Relaxed structures: W2MoSi6

The outermost plane of W on both faces of a (001) film of W2MoSi6 was replaced by Nb, Hf or Ta. The film has 18 atoms in its cell. They relaxed, at the in-plane lattice that an earlier step gave it.

A (001) film of W2MoSi6, about 10 Å thick ({100} on the underlying tetragonal axes), relaxed in PBE (GPAW):
18
Lattice="3.2249 0 0 0 7.8678 0 0 0 21.0657" pbc="T T F"
Si 1.612 1.379 6.535
Si 1.612 6.489 6.535
W 1.612 3.934 6.649
Mo 0 0 8.128
Si 0 2.609 8.086
Si 0 5.259 8.086
Si 1.612 1.315 9.705
W 1.612 3.934 9.747
Si 1.612 6.553 9.705
W 0 0 11.318
Si 0 2.619 11.361
Si 0 5.249 11.361
Mo 1.612 3.934 12.937
Si 1.612 1.325 12.979
Si 1.612 6.543 12.979
W 0 0 14.417
Si 0 2.555 14.531
Si 0 5.313 14.531

A (001) film of W2MoSi6, about 10 Å thick ({100} on the underlying tetragonal axes), with Nb for the outermost W, relaxed in PBE (GPAW):
18
Lattice="3.2249 0 0 0 7.8678 0 0 0 20.976" pbc="T T F"
Nb 1.612 3.934 6.445
Si 1.612 1.285 6.469
Si 1.612 6.583 6.469
Si 0 2.597 8.033
Si 0 5.271 8.033
Mo 0 0 8.131
Si 1.612 1.318 9.671
W 1.612 3.934 9.672
Si 1.612 6.55 9.671
W 0 0 11.304
Si 0 2.616 11.305
Si 0 5.252 11.305
Mo 1.612 3.934 12.845
Si 1.612 1.337 12.943
Si 1.612 6.531 12.943
Nb 0 0 14.531
Si 0 2.649 14.507
Si 0 5.219 14.507

A (001) film of W2MoSi6, about 10 Å thick ({100} on the underlying tetragonal axes), with Hf for the outermost W, spin-polarized, relaxed in PBE (GPAW):
18
Lattice="3.2249 0 0 0 7.8678 0 0 0 20.976" pbc="T T F"
Hf 1.612 3.934 6.269
Si 1.612 1.201 6.471
Si 1.612 6.667 6.471
Si 0 2.588 8.027
Si 0 5.28 8.027
Mo 0 0 8.17
W 1.612 3.934 9.64
Si 1.612 1.315 9.695
Si 1.612 6.553 9.695
W 0 0 11.336
Si 0 2.619 11.281
Si 0 5.249 11.281
Mo 1.612 3.934 12.806
Si 1.612 1.346 12.949
Si 1.612 6.522 12.949
Si 0 2.733 14.505
Si 0 5.135 14.505
Hf 0 0 14.707

A (001) film of W2MoSi6, about 10 Å thick ({100} on the underlying tetragonal axes), with Ta for the outermost W, relaxed in PBE (GPAW):
18
Lattice="3.2249 0 0 0 7.8678 0 0 0 20.976" pbc="T T F"
Si 1.612 1.293 6.469
Ta 1.612 3.934 6.454
Si 1.612 6.574 6.469
Si 0 2.589 8.038
Si 0 5.279 8.038
Mo 0 0 8.125
Si 1.612 1.316 9.672
W 1.612 3.934 9.671
Si 1.612 6.552 9.672
W 0 0 11.306
Si 0 2.618 11.304
Si 0 5.25 11.304
Si 1.612 1.345 12.938
Mo 1.612 3.934 12.851
Si 1.612 6.523 12.938
Ta 0 0 14.522
Si 0 2.641 14.507
Si 0 5.227 14.507
